Relaxed structures: Sb2S2Se

Biaxial strain was applied to Sb2S2Se in the (0001) plane. Positive strain is tensile. Indices refer to the conventional cell of the ordered crystal (R-3m). The atoms and the rest of the lattice relaxed, so that the only stress is the imposed one.

Sb2S2Se (R-3m), relaxed in optB86b-vdW (VASP):
{"group": "R-3m", "cell": {"a": 3.956, "c": 27.921}, "sites": [["S", "6c", 0, 0, 0.2132], ["Sb", "6c", 0, 0, 0.4025], ["Se", "3a", 0, 0, 0]]}

Sb2S2Se (R-3m), relaxed in r2SCAN+rVV10 (VASP):
{"group": "R-3m", "cell": {"a": 3.938, "c": 28.235}, "sites": [["S", "6c", 0, 0, 0.2155], ["Sb", "6c", 0, 0, 0.4014], ["Se", "3a", 0, 0, 0]]}

Sb2S2Se (R-3m), -0.75% biaxial strain in the (0001) plane, relaxed in HSE06+D3 (VASP):
{"group": "R-3m", "cell": {"a": 3.878, "c": 28.944}, "sites": [["S", "6c", 0, 0, 0.2184], ["Sb", "6c", 0, 0, 0.3997], ["Se", "3a", 0, 0, 0]]}

Sb2S2Se (R-3m), -0.75% biaxial strain in the (0001) plane, relaxed in rVV10 (our DFT code):
{"group": "R-3m", "cell": {"a": 3.995, "c": 28.216}, "sites": [["S", "6c", 0, 0, 0.2127], ["Sb", "6c", 0, 0, 0.4033], ["Se", "3a", 0, 0, 0]]}

Sb2S2Se (R-3m), -0.75% biaxial strain in the (0001) plane, relaxed in r2SCAN+D3(BJ) (our DFT code):
{"group": "R-3m", "cell": {"a": 3.904, "c": 28.41}, "sites": [["S", "6c", 0, 0, 0.2155], ["Sb", "6c", 0, 0, 0.4013], ["Se", "3a", 0, 0, 0]]}

Sb2S2Se (R-3m), -0.75% biaxial strain in the (0001) plane, relaxed in optB86b-vdW (VASP):
{"group": "R-3m", "cell": {"a": 3.926, "c": 28.15}, "sites": [["S", "6c", 0, 0, 0.2133], ["Sb", "6c", 0, 0, 0.4023], ["Se", "3a", 0, 0, 0]]}

Sb2S2Se (R-3m), -0.75% biaxial strain in the (0001) plane, relaxed in r2SCAN+rVV10 (VASP):
{"group": "R-3m", "cell": {"a": 3.908, "c": 28.455}, "sites": [["S", "6c", 0, 0, 0.2155], ["Sb", "6c", 0, 0, 0.4013], ["Se", "3a", 0, 0, 0]]}

Sb2S2Se (R-3m), -0.75% biaxial strain in the (0001) plane, relaxed in LDA (SIESTA) (doubtful: it relaxed to a cell whose proportions differ from the given one's by over 8%):
{"group": "R-3m", "cell": {"a": 3.915, "c": 26.868}, "sites": [["S", "6c", 0, 0, 0.208], ["Sb", "6c", 0, 0, 0.4048], ["Se", "3a", 0, 0, 0]]}

Sb2S2Se (R-3m), -1.5% biaxial strain in the (0001) plane, relaxed in HSE06+D3 (VASP):
{"group": "R-3m", "cell": {"a": 3.849, "c": 29.128}, "sites": [["S", "6c", 0, 0, 0.2183], ["Sb", "6c", 0, 0, 0.3996], ["Se", "3a", 0, 0, 0]]}

Sb2S2Se (R-3m), -1.5% biaxial strain in the (0001) plane, relaxed in rVV10 (our DFT code):
{"group": "R-3m", "cell": {"a": 3.965, "c": 28.434}, "sites": [["S", "6c", 0, 0, 0.2127], ["Sb", "6c", 0, 0, 0.4031], ["Se", "3a", 0, 0, 0]]}

Sb2S2Se (R-3m), -1.5% biaxial strain in the (0001) plane, relaxed in r2SCAN+D3(BJ) (our DFT code):
{"group": "R-3m", "cell": {"a": 3.875, "c": 28.611}, "sites": [["S", "6c", 0, 0, 0.2155], ["Sb", "6c", 0, 0, 0.4012], ["Se", "3a", 0, 0, 0]]}

Sb2S2Se (R-3m), -1.5% biaxial strain in the (0001) plane, relaxed in optB86b-vdW (VASP):
{"group": "R-3m", "cell": {"a": 3.897, "c": 28.375}, "sites": [["S", "6c", 0, 0, 0.2133], ["Sb", "6c", 0, 0, 0.4021], ["Se", "3a", 0, 0, 0]]}

Sb2S2Se (R-3m), -1.5% biaxial strain in the (0001) plane, relaxed in r2SCAN+rVV10 (VASP):
{"group": "R-3m", "cell": {"a": 3.879, "c": 28.662}, "sites": [["S", "6c", 0, 0, 0.2155], ["Sb", "6c", 0, 0, 0.4011], ["Se", "3a", 0, 0, 0]]}

Sb2S2Se (R-3m), -1.5% biaxial strain in the (0001) plane, relaxed in LDA (SIESTA) (doubtful: it relaxed to a cell whose proportions differ from the given one's by over 8%):
{"group": "R-3m", "cell": {"a": 3.885, "c": 27.085}, "sites": [["S", "6c", 0, 0, 0.208], ["Sb", "6c", 0, 0, 0.4047], ["Se", "3a", 0, 0, 0]]}

Sb2S2Se (R-3m), -2.25% biaxial strain in the (0001) plane, relaxed in HSE06+D3 (VASP):
{"group": "R-3m", "cell": {"a": 3.819, "c": 29.323}, "sites": [["S", "6c", 0, 0, 0.2182], ["Sb", "6c", 0, 0, 0.3996], ["Se", "3a", 0, 0, 0]]}

Sb2S2Se (R-3m), -2.25% biaxial strain in the (0001) plane, relaxed in rVV10 (our DFT code):
{"group": "R-3m", "cell": {"a": 3.935, "c": 28.652}, "sites": [["S", "6c", 0, 0, 0.2128], ["Sb", "6c", 0, 0, 0.403], ["Se", "3a", 0, 0, 0]]}

Sb2S2Se (R-3m), -2.25% biaxial strain in the (0001) plane, relaxed in r2SCAN+D3(BJ) (our DFT code):
{"group": "R-3m", "cell": {"a": 3.845, "c": 28.813}, "sites": [["S", "6c", 0, 0, 0.2154], ["Sb", "6c", 0, 0, 0.4011], ["Se", "3a", 0, 0, 0]]}

Sb2S2Se (R-3m), -2.25% biaxial strain in the (0001) plane, relaxed in optB86b-vdW (VASP):
{"group": "R-3m", "cell": {"a": 3.867, "c": 28.595}, "sites": [["S", "6c", 0, 0, 0.2133], ["Sb", "6c", 0, 0, 0.402], ["Se", "3a", 0, 0, 0]]}

Sb2S2Se (R-3m), -2.25% biaxial strain in the (0001) plane, relaxed in r2SCAN+rVV10 (VASP):
{"group": "R-3m", "cell": {"a": 3.849, "c": 28.871}, "sites": [["S", "6c", 0, 0, 0.2155], ["Sb", "6c", 0, 0, 0.401], ["Se", "3a", 0, 0, 0]]}

Sb2S2Se (R-3m), -2.25% biaxial strain in the (0001) plane, relaxed in LDA (SIESTA) (doubtful: it relaxed to a cell whose proportions differ from the given one's by over 8%):
{"group": "R-3m", "cell": {"a": 3.856, "c": 27.299}, "sites": [["S", "6c", 0, 0, 0.208], ["Sb", "6c", 0, 0, 0.4045], ["Se", "3a", 0, 0, 0]]}

Sb2S2Se (R-3m), -2.25% biaxial strain in the (0001) plane, other dimensions held, relaxed in HSE06+D3 (VASP):
{"group": "R-3m", "cell": {"a": 3.819, "c": 28.736}, "sites": [["S", "6c", 0, 0, 0.2163], ["Sb", "6c", 0, 0, 0.4006], ["Se", "3a", 0, 0, 0]]}

Sb2S2Se (R-3m), -2.25% biaxial strain in the (0001) plane, other dimensions held, relaxed in rVV10 (our DFT code):
{"group": "R-3m", "cell": {"a": 3.935, "c": 27.993}, "sites": [["S", "6c", 0, 0, 0.2109], ["Sb", "6c", 0, 0, 0.4039], ["Se", "3a", 0, 0, 0]]}

Sb2S2Se (R-3m), -2.25% biaxial strain in the (0001) plane, other dimensions held, relaxed in r2SCAN+D3(BJ) (our DFT code):
{"group": "R-3m", "cell": {"a": 3.845, "c": 28.207}, "sites": [["S", "6c", 0, 0, 0.2136], ["Sb", "6c", 0, 0, 0.4021], ["Se", "3a", 0, 0, 0]]}

Sb2S2Se (R-3m), -2.25% biaxial strain in the (0001) plane, other dimensions held, relaxed in optB86b-vdW (VASP):
{"group": "R-3m", "cell": {"a": 3.867, "c": 27.924}, "sites": [["S", "6c", 0, 0, 0.2112], ["Sb", "6c", 0, 0, 0.4031], ["Se", "3a", 0, 0, 0]]}

Sb2S2Se (R-3m), -2.25% biaxial strain in the (0001) plane, other dimensions held, relaxed in r2SCAN+rVV10 (VASP):
{"group": "R-3m", "cell": {"a": 3.849, "c": 28.24}, "sites": [["S", "6c", 0, 0, 0.2135], ["Sb", "6c", 0, 0, 0.4021], ["Se", "3a", 0, 0, 0]]}

Sb2S2Se (R-3m), -2.25% biaxial strain in the (0001) plane, other dimensions held, relaxed in LDA (SIESTA) (doubtful: it relaxed to a cell whose proportions differ from the given one's by over 8%):
{"group": "R-3m", "cell": {"a": 3.856, "c": 26.652}, "sites": [["S", "6c", 0, 0, 0.2062], ["Sb", "6c", 0, 0, 0.4054], ["Se", "3a", 0, 0, 0]]}
